Relaxed structures: CaMgAl

Films of CaMgAl with (10-10) faces were cut to different thicknesses. Each has the bulk's composition, and bare surfaces. Indices refer to the conventional cell of the ordered crystal (P-62m). The in-plane lattice was held at the bulk's, and all atoms relaxed.

CaMgAl (P-62m), relaxed in r2SCAN:
{"group": "P-62m", "cell": {"a": 7.872, "c": 4.317}, "sites": [["Al", "1a", 0, 0, 0], ["Al", "2d", "1/3", "2/3", 0.5], ["Ca", "3f", 0, 0.4142, 0], ["Mg", "3g", 0, 0.7546, 0.5]]}

CaMgAl (P-62m), relaxed in PBEsol:
{"group": "P-62m", "cell": {"a": 7.815, "c": 4.268}, "sites": [["Al", "1a", 0, 0, 0], ["Al", "2d", "1/3", "2/3", 0.5], ["Ca", "3f", 0, 0.4133, 0], ["Mg", "3g", 0, 0.7526, 0.5]]}

The (10-10) surface of CaMgAl (P-62m), 6.8 Å film, relaxed in r2SCAN:
9
Lattice="7.8724 0 0 0 4.3166 0 0 0 18.5938" pbc="T T F"
Ca 5.636 0 6.628
Al 0.043 2.158 7.124
Mg 2.857 2.158 7.697
Ca 0.707 0 9.297
Al 3.95 0 9.297
Mg 5.825 2.158 9.297
Mg 2.857 2.158 10.897
Al 0.043 2.158 11.47
Ca 5.636 0 11.965

The (10-10) surface of CaMgAl (P-62m), 6.8 Å film, relaxed in PBEsol:
9
Lattice="7.8145 0 0 0 4.2681 0 0 0 18.5938" pbc="T T F"
Ca 5.58 0 6.645
Al 0.035 2.134 7.133
Mg 2.845 2.134 7.676
Ca 0.703 0 9.297
Al 3.925 0 9.297
Mg 5.803 2.134 9.297
Mg 2.845 2.134 10.918
Al 0.035 2.134 11.461
Ca 5.58 0 11.949

The (10-10) surface of CaMgAl (P-62m), 13.5 Å film, relaxed in r2SCAN:
18
Lattice="7.8724 0 0 0 4.3166 0 0 0 25.3613" pbc="T T F"
Ca 5.638 0 6.541
Al 0.02 2.158 7.026
Mg 2.838 2.158 7.723
Al 3.958 0 9.243
Ca 0.677 0 9.268
Mg 5.863 2.158 9.276
Mg 2.97 2.158 10.956
Al 0.018 2.158 11.547
Ca 5.572 0 12.078
Ca 1.636 0 13.284
Al 3.954 2.158 13.814
Mg 6.906 2.158 14.406
Al 0.022 0 16.119
Ca 4.613 0 16.093
Mg 1.927 2.158 16.086
Mg 6.774 2.158 17.638
Al 3.956 2.158 18.335
Ca 1.701 0 18.82

The (10-10) surface of CaMgAl (P-62m), 13.5 Å film, relaxed in PBEsol:
18
Lattice="7.8145 0 0 0 4.2681 0 0 0 25.3613" pbc="T T F"
Ca 5.585 0 6.593
Al 0.011 2.134 7.069
Mg 2.821 2.134 7.728
Ca 0.681 0 9.292
Al 3.931 0 9.275
Mg 5.838 2.134 9.309
Mg 2.941 2.134 10.981
Al 0.016 2.134 11.555
Ca 5.527 0 12.082
Ca 1.62 0 13.279
Al 3.923 2.134 13.806
Mg 6.848 2.134 14.381
Al 0.024 0 16.086
Ca 4.588 0 16.07
Mg 1.93 2.134 16.053
Mg 6.728 2.134 17.633
Al 3.919 2.134 18.293
Ca 1.678 0 18.768

The (10-10) surface of CaMgAl (P-62m), 20.3 Å film, relaxed in r2SCAN:
27
Lattice="7.8724 0 0 0 4.3166 0 0 0 32.1287" pbc="T T F"
Ca 5.634 0 6.519
Al 0.025 2.158 7.01
Mg 2.846 2.158 7.706
Ca 0.68 0 9.246
Al 3.959 0 9.229
Mg 5.86 2.158 9.251
Mg 2.981 2.158 10.948
Al 0.019 2.158 11.515
Ca 5.577 0 12.073
Ca 1.629 0 13.259
Al 3.934 2.158 13.786
Mg 6.886 2.158 14.402
Ca 4.608 0 16.064
Al 7.866 0 16.064
Mg 1.935 2.158 16.064
Mg 6.886 2.158 17.727
Al 3.934 2.158 18.343
Ca 1.629 0 18.87
Ca 5.577 0 20.056
Al 0.019 2.158 20.614
Mg 2.981 2.158 21.181
Ca 0.68 0 22.882
Al 3.959 0 22.899
Mg 5.86 2.158 22.878
Mg 2.846 2.158 24.423
Al 0.025 2.158 25.119
Ca 5.634 0 25.61

The (10-10) surface of CaMgAl (P-62m), 20.3 Å film, relaxed in PBEsol:
27
Lattice="7.8145 0 0 0 4.2681 0 0 0 32.1287" pbc="T T F"
Ca 5.58 0 6.592
Al 0.014 2.134 7.074
Mg 2.829 2.134 7.729
Ca 0.683 0 9.294
Al 3.931 0 9.282
Mg 5.835 2.134 9.309
Mg 2.951 2.134 10.994
Al 0.017 2.134 11.55
Ca 5.531 0 12.097
Ca 1.614 0 13.282
Al 3.905 2.134 13.804
Mg 6.832 2.134 14.398
Ca 4.583 0 16.064
Al 7.81 0 16.064
Mg 1.935 2.134 16.064
Mg 6.832 2.134 17.731
Al 3.905 2.134 18.325
Ca 1.614 0 18.847
Ca 5.531 0 20.031
Al 0.017 2.134 20.579
Mg 2.951 2.134 21.135
Ca 0.683 0 22.834
Al 3.931 0 22.846
Mg 5.835 2.134 22.82
Mg 2.829 2.134 24.4
Al 0.014 2.134 25.055
Ca 5.58 0 25.537
